HfGeZr2S8 (C222)

This crystal was modelled from HfZrO4 (I-4m2; itself made from ZrO2 by substitution) by replacing 50% of the Hf by Ti in an ordered pattern, then replacing O by S, then replacing Ti by Ge.

How was it computed?
PBE: plane-wave DFT (VASP), gave the structure
PET-MAD-S 1.6: machine-learned potential, relaxed for itself

Computing times, on virtual CPUs of a shared server
Method | k-points | One run
PBE (VASP) | 5×4×5 | 4.4 min on 2 CPUs
PET-MAD-S 1.6 | n/a | under 1 s on 1 CPU
One run is the wall time to compute the 12-atom cell from scratch, at fixed geometry with those k-points, plus any analysis of its bands, orbitals and charges, which differs between methods.

A machine-learned potential finds that this structure, once disturbed, distorts and gains at least 28 meV per atom. The formation energy's elemental references include the S8 molecule.

What does the calculation predict?
Property | Method and value
Band gap (eV) | PBE gives 0.52
Formation energy (eV/atom) | PBE gives −1.059, PET-MAD-S 1.6 gives −1.264
Volume per atom (Å³) | PBE gives 24.46, PET-MAD-S 1.6 gives 23.36
Harmonic-mean electron mass (m_e) | PBE gives 0.488

In PBE the gap is indirect; the valence edge is mainly S p; the conduction edge is mainly S p, Ge s and Zr d. Local-orbital PBEsol in the program SIESTA disagrees on the band gap, giving 0.27 eV.

What is known of its stability?
At 0 K, PET-MAD-S 1.6 finds it unstable, with imaginary vibration at the zone centre (down to 86i cm⁻¹).

Where are the atoms?
Orthorhombic, C222 (No. 21), with a = 7.104 Å, b = 11.684 Å, c = 7.071 Å
S 8l (0.253, 0.5335, 0.244), 4g (0, 0.3013, 0), 4h (0, 0.2155, 1/2)
Zr 4k (1/4, 1/4, 0.746)
Ge 2b (0, 1/2, 0)
Hf 2d (0, 0, 1/2)

Hf has 6 S at 2.52 to 2.55 Å; Zr has 6 S at 2.52 to 2.60 Å; Ge has 6 S at 2.32 to 2.52 Å.